Relaxed structures: HfTaMn2

In HfTaMn2, a fraction x of the Hf atoms was replaced by Zr. Every composition used one cell of 12 atoms with 3 of these sites, and the atoms and the lattice relaxed.

HfZr2Ta3Mn6 (Cmmm), spin-polarized, relaxed in PBEsol (doubtful: it relaxed to a cell whose proportions differ from the given one's by over 8%):
{"group": "Cmmm", "cell": {"a": 4.346, "b": 13.022, "c": 6.187}, "sites": [["Hf", "2b", 0, 0.5, 0], ["Mn", "4k", 0, 0, 0.2623], ["Mn", "8n", 0, 0.3336, 0.2624], ["Ta", "2c", 0, 0.5, 0.5], ["Ta", "4j", 0, 0.1666, 0.5], ["Zr", "4i", 0, 0.1659, 0]]}

ZrTaMn2 (Cmmm), spin-polarized, relaxed in r2SCAN:
{"group": "Cmmm", "cell": {"a": 4.384, "b": 4.389, "c": 6.26}, "sites": [["Mn", "4l", 0, 0.5, 0.2643], ["Ta", "2d", 0, 0, 0.5], ["Zr", "2a", 0, 0, 0]]}

ZrTaMn2 (Cmmm), spin-polarized, relaxed in PBEsol (doubtful: it relaxed to a cell whose proportions differ from the given one's by over 8%):
{"group": "Cmmm", "cell": {"a": 4.345, "b": 4.351, "c": 6.201}, "sites": [["Mn", "4l", 0, 0.5, 0.2631], ["Ta", "2d", 0, 0, 0.5], ["Zr", "2a", 0, 0, 0]]}
